Relaxed structures: SnGeSSe

In SnGeSSe, every Ge atom was replaced by Cd or Pb. Each began in the structure of SnGeSSe, and the atoms and the lattice relaxed within its symmetry.

SnGeSSe (R3m), relaxed in vdW-DF-cx (VASP) (doubtful: it relaxed to a cell whose proportions differ from the given one's by over 8%):
{"group": "R3m", "cell": {"a": 4.009, "c": 19.979}, "sites": [["Ge", "3a", 0, 0, 0.001], ["S", "3a", 0, 0, 0.2509], ["Se", "3a", 0, 0, 0.7405], ["Sn", "3a", 0, 0, 0.5077]]}

SnCdSSe (R3m), relaxed in r2SCAN (VASP):
{"group": "R3m", "cell": {"a": 4.087, "c": 19.815}, "sites": [["Cd", "3a", 0, 0, 0.9949], ["S", "3a", 0, 0, 0.2571], ["Se", "3a", 0, 0, 0.7457], ["Sn", "3a", 0, 0, 0.5023]]}

SnCdSSe (R3m), relaxed in PBEsol (GPAW):
{"group": "R3m", "cell": {"a": 4.044, "c": 19.448}, "sites": [["Cd", "3a", 0, 0, 0.0048], ["S", "3a", 0, 0, 0.743], ["Se", "3a", 0, 0, 0.255], ["Sn", "3a", 0, 0, 0.4971]]}

SnPbSSe (R3m), relaxed in r2SCAN (VASP) (doubtful):
{"group": "R3m", "cell": {"a": 4.236, "c": 20.976}, "sites": [["Pb", "3a", 0, 0, 0.9928], ["S", "3a", 0, 0, 0.2514], ["Se", "3a", 0, 0, 0.7561], ["Sn", "3a", 0, 0, 0.4997]]}

SnPbSSe (R3m), relaxed in vdW-DF-cx (VASP):
{"group": "R3m", "cell": {"a": 4.2, "c": 20.587}, "sites": [["Pb", "3a", 0, 0, 0.0033], ["S", "3a", 0, 0, 0.7529], ["Se", "3a", 0, 0, 0.2474], ["Sn", "3a", 0, 0, 0.4964]]}

SnCdSSe (R3m), held on the lattice of SnGeSSe, relaxed in r2SCAN (VASP):
{"group": "R3m", "cell": {"a": 3.98, "c": 21.588}, "sites": [["Cd", "3a", 0, 0, 0.9875], ["S", "3a", 0, 0, 0.2653], ["Se", "3a", 0, 0, 0.7509], ["Sn", "3a", 0, 0, 0.4963]]}

SnCdSSe (R3m), held on the lattice of SnGeSSe, relaxed in PBEsol (GPAW) (doubtful: it relaxed to a cell whose proportions differ from the given one's by over 8%):
{"group": "R3m", "cell": {"a": 3.978, "c": 19.877}, "sites": [["Cd", "3a", 0, 0, 0.005], ["S", "3a", 0, 0, 0.7427], ["Se", "3a", 0, 0, 0.2548], ["Sn", "3a", 0, 0, 0.4974]]}
